Crystal record: TiHfRu2N2 (P4mm)

TiHfRu2N2 was built from ZrMoRu2N2 (P4mm; itself made from TaMoN by substitution) by replacing Zr by Ti, then replacing Mo by Hf.

We optimised the atoms and lattice with plane-wave LDA in VASP, keeping the symmetry. For comparison we relaxed it with the machine-learned potential PET-OMat-S.

Computing times, on virtual CPUs of a shared server
Method | k-points | One run
LDA (VASP) | 12×12×4 | 2.6 min on 2 CPUs
SCAN (VASP) | 12×12×4 | 3.7 min on 4 CPUs
PET-OMat-S | n/a | under 1 s on 1 CPU
One run is the wall time to compute the 6-atom cell from scratch, at fixed geometry with those k-points, plus any analysis of its bands, orbitals and charges, which differs between methods.

A machine-learned potential finds that this structure, once disturbed, distorts and gains at least 36 meV per atom. The density of states is a broadened average over interpolated bands, and can be 20% or more from the value at the Fermi level itself.

The crystal is tetragonal, P4mm (No. 99), with a = 2.990 Å, c = 8.055 Å. Its sites are N 1a (0, 0, 0.387), 1b (1/2, 1/2, 0.621); Ti 1b (1/2, 1/2, 0.865); Hf 1a (0, 0, 0.120); Ru 1a (0, 0, 0.651), 1b (1/2, 1/2, 0.356).

At 0 K, PET-OMat-S finds it unstable, with imaginary vibration at the zone centre (down to 326i cm⁻¹).

Property | Method and value
Formation energy (eV/atom) | LDA gives −0.179, PET-OMat-S gives 0.017
Volume per atom (Å³) | LDA gives 12.00, PET-OMat-S gives 12.84
Density of states at E_F (states/eV per atom) | LDA gives 1.17

It has no band gap in LDA.